Relaxed structures: Sc2CuGe2

In Sc2CuGe2, one Sc atom in 12 (15-fold site) was replaced by Mn or W. All runs used one cell of 30 atoms, in which the atoms and the lattice relaxed.

Mn substituting for Sc (15-fold site) in Sc2CuGe2 (C2/m), 1 in 12, spin-polarized, relaxed in r2SCAN:
30
Lattice="5.0047 -6.0849 -0.0363 -5.0047 -6.0849 0.0363 4.4901 0 -8.5184" pbc="T T T"
Sc 5.87 -8.095 -7.676
Mn 0.991 -6.085 -7.715
Sc 5.87 -4.075 -7.676
Ge 3.656 -10.135 -7.515
Ge 3.704 -6.085 -7.521
Ge 3.656 -2.034 -7.515
Sc 3.042 -8.114 -5.76
Sc 3.042 -4.055 -5.76
Sc -1.917 -6.085 -5.702
Cu 0.071 -8.124 -5.485
Cu 5.079 -6.085 -5.51
Cu 0.071 -4.045 -5.485
Ge 1.139 -10.145 -4.863
Ge 1.131 -6.085 -4.937
Ge 1.139 -2.024 -4.863
Ge 3.315 -6.085 -3.658
Ge 3.351 -10.133 -3.634
Ge 3.351 -2.037 -3.634
Cu 4.411 -8.097 -3.032
Cu -0.587 -6.085 -3.018
Cu 4.411 -4.072 -3.032
Sc 1.431 -8.132 -2.774
Sc 1.431 -4.037 -2.774
Sc 1.449 0 -2.75
Ge 0.793 -10.163 -0.961
Ge 0.816 -6.085 -1.019
Ge 0.793 -2.007 -0.961
Sc 3.642 -6.085 -0.862
Sc -1.402 -8.111 -0.825
Sc -1.402 -4.059 -0.825

Mn substituting for Sc (15-fold site) in Sc2CuGe2 (C2/m), 1 in 12, spin-polarized, relaxed in PBEsol:
30
Lattice="4.9393 -6.0451 -0.0221 -4.9393 -6.0451 0.0221 4.4078 0 -8.4224" pbc="T T T"
Sc 5.758 -8.034 -7.583
Mn 0.916 -6.045 -7.61
Sc 5.758 -4.056 -7.583
Ge 3.577 -10.072 -7.435
Ge 3.553 -6.045 -7.449
Ge 3.577 -2.018 -7.435
Sc 2.987 -8.066 -5.691
Sc -1.911 -6.045 -5.66
Sc 2.987 -4.024 -5.691
Cu 0.07 -8.069 -5.464
Cu 4.99 -6.045 -5.483
Cu 0.07 -4.022 -5.464
Ge 1.103 -6.045 -4.92
Ge 1.09 -10.083 -4.8
Ge 1.09 -2.007 -4.8
Ge 3.319 -10.065 -3.602
Ge 3.272 -6.045 -3.619
Ge 3.319 -2.025 -3.602
Cu -0.586 -6.045 -2.987
Cu 4.343 -8.04 -2.946
Cu 4.343 -4.05 -2.946
Sc 6.357 -6.045 -2.756
Sc 1.413 -8.092 -2.734
Sc 1.413 -3.999 -2.734
Ge 0.803 -6.045 -1.01
Ge 0.822 -10.121 -0.922
Ge 0.822 -1.97 -0.922
Sc -1.367 -8.066 -0.824
Sc 3.598 -6.045 -0.84
Sc -1.367 -4.024 -0.824

W substituting for Sc (15-fold site) in Sc2CuGe2 (C2/m), 1 in 12, relaxed in r2SCAN:
30
Lattice="4.9585 -6.055 -0.0313 -4.9585 -6.055 0.0313 4.441 0 -8.5121" pbc="T T T"
Sc 5.806 -8.065 -7.655
W 0.835 -6.055 -7.668
Sc 5.806 -4.045 -7.655
Ge 3.654 -10.104 -7.522
Ge 3.539 -6.055 -7.516
Ge 3.654 -2.006 -7.522
Sc 3.004 -8.082 -5.75
Sc 3.004 -4.028 -5.75
Sc -1.911 -6.055 -5.732
Cu 5.009 -6.055 -5.552
Cu 0.112 -8.076 -5.545
Cu 0.112 -4.034 -5.545
Ge 1.112 -6.055 -4.941
Ge 1.099 -10.097 -4.831
Ge 1.099 -2.013 -4.831
Ge 3.362 -10.085 -3.671
Ge 3.298 -6.055 -3.673
Ge 3.362 -2.025 -3.671
Cu 4.354 -8.05 -2.964
Cu -0.585 -6.055 -3.009
Cu 4.354 -4.06 -2.964
Sc 1.42 -8.113 -2.753
Sc 6.379 -6.055 -2.818
Sc 1.42 -3.997 -2.753
Ge 0.779 -6.055 -0.999
Ge 0.846 -10.139 -0.945
Sc 3.602 -6.055 -0.855
Ge 0.846 -1.971 -0.945
Sc -1.377 -8.062 -0.823
Sc -1.377 -4.048 -0.823

W substituting for Sc (15-fold site) in Sc2CuGe2 (C2/m), 1 in 12, relaxed in PBEsol:
30
Lattice="4.9144 -6.0152 -0.0185 -4.9144 -6.0152 0.0185 4.3799 0 -8.4404" pbc="T T T"
Sc 5.725 -8.018 -7.584
W 0.793 -6.015 -7.605
Sc 5.725 -4.013 -7.584
Ge 3.587 -10.041 -7.46
Ge 3.474 -6.015 -7.453
Ge 3.587 -1.99 -7.46
Sc 2.963 -8.03 -5.698
Sc -1.917 -6.015 -5.691
Sc 2.963 -4 -5.698
Cu 0.098 -8.021 -5.525
Cu 4.95 -6.015 -5.516
Cu 0.098 -4.01 -5.525
Ge 1.085 -6.015 -4.893
Ge 1.067 -10.031 -4.791
Ge 1.067 -1.999 -4.791
Ge 3.334 -10.018 -3.645
Ge 3.27 -6.015 -3.639
Ge 3.334 -2.013 -3.645
Cu -0.586 -6.015 -2.972
Cu 4.309 -7.997 -2.918
Cu 4.309 -4.033 -2.918
Sc 6.325 -6.015 -2.779
Sc 1.406 -8.058 -2.729
Sc 1.406 -3.972 -2.729
Ge 0.782 -6.015 -0.985
Ge 0.846 -10.071 -0.939
Ge 0.846 -1.959 -0.939
Sc -1.358 -8.007 -0.826
Sc 3.57 -6.015 -0.846
Sc -1.358 -4.023 -0.826
